Relaxed structures: WAlAs

Films of WAlAs with (110) faces were cut to different thicknesses. Each has the bulk's composition, and bare surfaces. The in-plane lattice was held at the bulk's, and all atoms relaxed.

WAlAs (I4mm), relaxed in PBEsol (GPAW):
{"group": "I4mm", "cell": {"a": 3.283, "c": 8.285}, "sites": [["Al", "2a", 0, 0, 0.3339], ["As", "2a", 0, 0, 0.6588], ["W", "2a", 0, 0, 0.0073]]}

The (110) surface of WAlAs (I4mm), 4.6 Å film, relaxed in PBEsol (GPAW):
6
Lattice="4.7485 0.0009 0 -2.27 4.0495 0 0 0 15.3208" pbc="T T F"
As 1.189 3.327 6.173
Al 1.306 0.732 6.38
W 3.598 2.017 6.923
W 2.463 4.042 8.398
Al 0.171 2.757 8.941
As 2.324 1.303 9.148

The (110) surface of WAlAs (I4mm), 7.0 Å film, relaxed in PBEsol (GPAW):
9
Lattice="4.7485 0.0009 0 -2.27 4.0495 0 0 0 17.6415" pbc="T T F"
As 1.372 3.43 6.342
Al 1.197 0.671 6.489
W 3.579 2.006 6.692
As 2.415 1.354 8.821
Al 0.067 2.698 8.821
W 2.364 3.986 8.821
W 3.579 2.006 10.949
Al 1.197 0.671 11.152
As 1.372 3.43 11.299

The (110) surface of WAlAs (I4mm), 9.3 Å film, relaxed in PBEsol (GPAW):
12
Lattice="4.7485 0.0009 0 -2.27 4.0495 0 0 0 19.9623" pbc="T T F"
As 1.373 3.431 6.355
Al 1.208 0.677 6.465
W 3.599 2.017 6.687
As 2.422 1.358 8.818
Al 0.06 2.694 8.83
W 2.387 3.999 8.808
Al 1.195 0.67 11.132
As 1.287 3.382 11.145
W 3.522 1.974 11.155
W 2.464 4.042 13.276
Al 0.073 2.702 13.498
As 2.508 1.406 13.607

The (110) surface of WAlAs (I4mm), 11.6 Å film, relaxed in PBEsol (GPAW):
15
Lattice="4.7485 0.0009 0 -2.27 4.0495 0 0 0 22.283" pbc="T T F"
As 1.377 3.433 6.378
Al 1.206 0.676 6.459
W 3.599 2.017 6.686
As 2.432 1.363 8.813
Al 0.068 2.699 8.815
W 2.39 4.001 8.828
Al 1.191 0.668 11.142
W 3.554 1.992 11.142
As 1.302 3.391 11.142
As 2.432 1.363 13.47
Al 0.068 2.699 13.468
W 2.39 4.001 13.455
W 3.599 2.017 15.597
Al 1.206 0.676 15.824
As 1.377 3.433 15.905
